Relaxed structures: TiSi2

The amount of Li in TiSi2 was varied, by putting it in place of one Ti atom in cells of 36, 24 and 12 atoms. In each cell the atoms and the lattice relaxed.

TiSi2 (Fddd), relaxed in r2SCAN+D3(BJ)-ATM:
{"group": "Fddd", "origin": 2, "cell": {"a": 4.76, "b": 8.189, "c": 8.488}, "sites": [["Si", "16f", 0.125, 0.2878, 0.125], ["Ti", "8b", 0.125, 0.125, 0.625]]}

TiSi2 (Fddd), relaxed in HSE12:
{"group": "Fddd", "origin": 2, "cell": {"a": 4.764, "b": 8.211, "c": 8.454}, "sites": [["Si", "16f", 0.125, 0.2894, 0.125], ["Ti", "8b", 0.125, 0.125, 0.625]]}

Li substituting for Ti in TiSi2 (Fddd), 8.33% Li, relaxed in r2SCAN:
{"group": "C222", "cell": {"a": 8.556, "b": 14.293, "c": 8.231}, "sites": [["Li", "2c", 0, 0.5, 0.5], ["Si", "4i", 0, 0, 0.3393], ["Si", "4j", 0, 0.5, 0.1537], ["Si", "4k", 0.25, 0.25, 0.5857], ["Si", "4k", 0.25, 0.25, 0.9118], ["Si", "8l", 0.0002, 0.1665, 0.1633], ["Si", "8l", 0.0015, 0.3311, 0.665], ["Si", "8l", 0.2485, 0.0812, 0.4135], ["Si", "8l", 0.2495, 0.4168, 0.0907], ["Ti", "2a", 0, 0, 0], ["Ti", "4g", 0, 0.333, 0], ["Ti", "4h", 0, 0.1667, 0.5], ["Ti", "4k", 0.25, 0.25, 0.2535], ["Ti", "8l", 0.2496, 0.0829, 0.752]]}

Li substituting for Ti in TiSi2 (Fddd), 8.33% Li, relaxed in PBEsol:
{"group": "C222", "cell": {"a": 8.533, "b": 14.236, "c": 8.179}, "sites": [["Li", "2c", 0, 0.5, 0.5], ["Si", "4i", 0, 0, 0.3381], ["Si", "4j", 0, 0.5, 0.1559], ["Si", "4k", 0.25, 0.25, 0.5847], ["Si", "4k", 0.25, 0.25, 0.9133], ["Si", "8l", 0.0002, 0.1664, 0.1643], ["Si", "8l", 0.0013, 0.3312, 0.6661], ["Si", "8l", 0.249, 0.0814, 0.4144], ["Si", "8l", 0.2496, 0.4168, 0.0893], ["Ti", "2a", 0, 0, 0], ["Ti", "4g", 0, 0.333, 0], ["Ti", "4h", 0, 0.1668, 0.5], ["Ti", "4k", 0.25, 0.25, 0.2534], ["Ti", "8l", 0.2495, 0.083, 0.7517]]}

Li substituting for Ti in TiSi2 (Fddd), 8.33% Li, relaxed in r2SCAN+D3(BJ)-ATM:
{"group": "C222", "cell": {"a": 8.527, "b": 14.227, "c": 8.184}, "sites": [["Li", "2c", 0, 0.5, 0.5], ["Si", "4i", 0, 0, 0.3391], ["Si", "4j", 0, 0.5, 0.1543], ["Si", "4k", 0.25, 0.25, 0.5859], ["Si", "4k", 0.25, 0.25, 0.9121], ["Si", "8l", 0.0002, 0.1665, 0.1634], ["Si", "8l", 0.0014, 0.3313, 0.6648], ["Si", "8l", 0.2488, 0.0811, 0.4139], ["Si", "8l", 0.2495, 0.4168, 0.0906], ["Ti", "2a", 0, 0, 0], ["Ti", "4g", 0, 0.333, 0], ["Ti", "4h", 0, 0.1667, 0.5], ["Ti", "4k", 0.25, 0.25, 0.2536], ["Ti", "8l", 0.2496, 0.0829, 0.7519]]}

Li substituting for Ti in TiSi2 (Fddd), 8.33% Li, relaxed in HSE06:
{"group": "C222", "cell": {"a": 8.515, "b": 14.258, "c": 8.23}, "sites": [["Li", "2c", 0, 0.5, 0.5], ["Si", "4i", 0, 0, 0.3387], ["Si", "4j", 0, 0.5, 0.1551], ["Si", "4k", 0.25, 0.25, 0.5843], ["Si", "4k", 0.25, 0.25, 0.9131], ["Si", "8l", 0.0003, 0.1664, 0.1645], ["Si", "8l", 0.0017, 0.3311, 0.6661], ["Si", "8l", 0.2486, 0.081, 0.4135], ["Si", "8l", 0.2493, 0.4168, 0.0892], ["Ti", "2a", 0, 0, 0], ["Ti", "4g", 0, 0.333, 0], ["Ti", "4h", 0, 0.1666, 0.5], ["Ti", "4k", 0.25, 0.25, 0.2538], ["Ti", "8l", 0.2495, 0.0828, 0.752]]}

Li substituting for Ti in TiSi2 (Fddd), 8.33% Li, relaxed in HSE12:
{"group": "C222", "cell": {"a": 8.494, "b": 14.224, "c": 8.216}, "sites": [["Li", "2c", 0, 0.5, 0.5], ["Si", "4i", 0, 0, 0.3388], ["Si", "4j", 0, 0.5, 0.1552], ["Si", "4k", 0.25, 0.25, 0.5841], ["Si", "4k", 0.25, 0.25, 0.9133], ["Si", "8l", 0.0003, 0.1664, 0.1646], ["Si", "8l", 0.0018, 0.331, 0.6664], ["Si", "8l", 0.2485, 0.0809, 0.4134], ["Si", "8l", 0.2492, 0.4168, 0.0889], ["Ti", "2a", 0, 0, 0], ["Ti", "4g", 0, 0.333, 0], ["Ti", "4h", 0, 0.1666, 0.5], ["Ti", "4k", 0.25, 0.25, 0.2539], ["Ti", "8l", 0.2494, 0.0827, 0.7521]]}

Li substituting for Ti in TiSi2 (Fddd), 12.5% Li, relaxed in r2SCAN:
{"group": "I222", "cell": {"a": 8.25, "b": 8.572, "c": 9.506}, "sites": [["Li", "2c", 0, 0, 0.5], ["Si", "4e", 0.1579, 0.5, 0.5], ["Si", "4f", 0.1542, 0.5, 0], ["Si", "8k", 0.0876, 0.2515, 0.6229], ["Si", "8k", 0.09, 0.2509, 0.1251], ["Si", "8k", 0.1688, 0.0024, 0.2457], ["Ti", "2a", 0, 0, 0], ["Ti", "4j", 0, 0.5, 0.2505], ["Ti", "8k", 0.247, 0.2487, 0.8723]]}

Li substituting for Ti in TiSi2 (Fddd), 12.5% Li, relaxed in PBEsol:
{"group": "I222", "cell": {"a": 8.194, "b": 8.547, "c": 9.469}, "sites": [["Li", "2c", 0, 0, 0.5], ["Si", "4e", 0.1592, 0.5, 0.5], ["Si", "4f", 0.1564, 0.5, 0], ["Si", "8k", 0.0865, 0.251, 0.623], ["Si", "8k", 0.0886, 0.2509, 0.1252], ["Si", "8k", 0.1692, 0.0022, 0.2461], ["Ti", "2a", 0, 0, 0], ["Ti", "4j", 0, 0.5, 0.2505], ["Ti", "8k", 0.2472, 0.2485, 0.8724]]}

Li substituting for Ti in TiSi2 (Fddd), 12.5% Li, relaxed in r2SCAN+D3(BJ)-ATM:
{"group": "I222", "cell": {"a": 8.201, "b": 8.54, "c": 9.463}, "sites": [["Li", "2c", 0, 0, 0.5], ["Si", "4e", 0.1582, 0.5, 0.5], ["Si", "4f", 0.1549, 0.5, 0], ["Si", "8k", 0.087, 0.2511, 0.6227], ["Si", "8k", 0.09, 0.2509, 0.1251], ["Si", "8k", 0.1685, 0.0023, 0.2462], ["Ti", "2a", 0, 0, 0], ["Ti", "4j", 0, 0.5, 0.2505], ["Ti", "8k", 0.2469, 0.2486, 0.8723]]}

Li substituting for Ti in TiSi2 (Fddd), 12.5% Li, relaxed in HSE06:
{"group": "I222", "cell": {"a": 8.245, "b": 8.53, "c": 9.486}, "sites": [["Li", "2c", 0, 0, 0.5], ["Si", "4e", 0.1577, 0.5, 0.5], ["Si", "4f", 0.156, 0.5, 0], ["Si", "8k", 0.0869, 0.2514, 0.623], ["Si", "8k", 0.0887, 0.2511, 0.1252], ["Si", "8k", 0.1706, 0.0027, 0.2458], ["Ti", "2a", 0, 0, 0], ["Ti", "4j", 0, 0.5, 0.2506], ["Ti", "8k", 0.2467, 0.2484, 0.872]]}

Li substituting for Ti in TiSi2 (Fddd), 12.5% Li, relaxed in HSE12:
{"group": "I222", "cell": {"a": 8.231, "b": 8.507, "c": 9.466}, "sites": [["Li", "2c", 0, 0, 0.5], ["Si", "4e", 0.1574, 0.5, 0.5], ["Si", "4f", 0.1562, 0.5, 0], ["Si", "8k", 0.0867, 0.2515, 0.623], ["Si", "8k", 0.0886, 0.2512, 0.1251], ["Si", "8k", 0.1713, 0.0029, 0.2457], ["Ti", "2a", 0, 0, 0], ["Ti", "4j", 0, 0.5, 0.2506], ["Ti", "8k", 0.2465, 0.2484, 0.8719]]}

Li substituting for Ti in TiSi2 (Fddd), 25% Li, relaxed in r2SCAN:
{"group": "C222", "cell": {"a": 8.276, "b": 8.653, "c": 4.724}, "sites": [["Li", "2b", 0, 0.5, 0], ["Si", "4e", 0.1518, 0, 0], ["Si", "4f", 0.1766, 0.5, 0.5], ["Si", "8l", 0.0904, 0.2452, 0.753], ["Ti", "2d", 0, 0, 0.5], ["Ti", "4k", 0.25, 0.25, 0.2589]]}

Li substituting for Ti in TiSi2 (Fddd), 25% Li, relaxed in PBEsol:
{"group": "C222", "cell": {"a": 8.2, "b": 8.626, "c": 4.707}, "sites": [["Li", "2b", 0, 0.5, 0], ["Si", "4e", 0.1539, 0, 0], ["Si", "4f", 0.1748, 0.5, 0.5], ["Si", "8l", 0.0888, 0.246, 0.7532], ["Ti", "2d", 0, 0, 0.5], ["Ti", "4k", 0.25, 0.25, 0.259]]}

Li substituting for Ti in TiSi2 (Fddd), 25% Li, relaxed in r2SCAN+D3(BJ)-ATM:
{"group": "C222", "cell": {"a": 8.217, "b": 8.616, "c": 4.702}, "sites": [["Li", "2b", 0, 0.5, 0], ["Si", "4e", 0.1528, 0, 0], ["Si", "4f", 0.1751, 0.5, 0.5], ["Si", "8l", 0.0897, 0.2458, 0.7535], ["Ti", "2d", 0, 0, 0.5], ["Ti", "4k", 0.25, 0.25, 0.2592]]}

Li substituting for Ti in TiSi2 (Fddd), 25% Li, relaxed in HSE06:
{"group": "C222", "cell": {"a": 8.26, "b": 8.619, "c": 4.71}, "sites": [["Li", "2b", 0, 0.5, 0], ["Si", "4e", 0.1523, 0, 0], ["Si", "4f", 0.1771, 0.5, 0.5], ["Si", "8l", 0.0893, 0.2451, 0.7531], ["Ti", "2d", 0, 0, 0.5], ["Ti", "4k", 0.25, 0.25, 0.2605]]}

Li substituting for Ti in TiSi2 (Fddd), 25% Li, relaxed in HSE12:
{"group": "C222", "cell": {"a": 8.246, "b": 8.599, "c": 4.699}, "sites": [["Li", "2b", 0, 0.5, 0], ["Si", "4e", 0.1522, 0, 0], ["Si", "4f", 0.1778, 0.5, 0.5], ["Si", "8l", 0.0891, 0.245, 0.753], ["Ti", "2d", 0, 0, 0.5], ["Ti", "4k", 0.25, 0.25, 0.261]]}
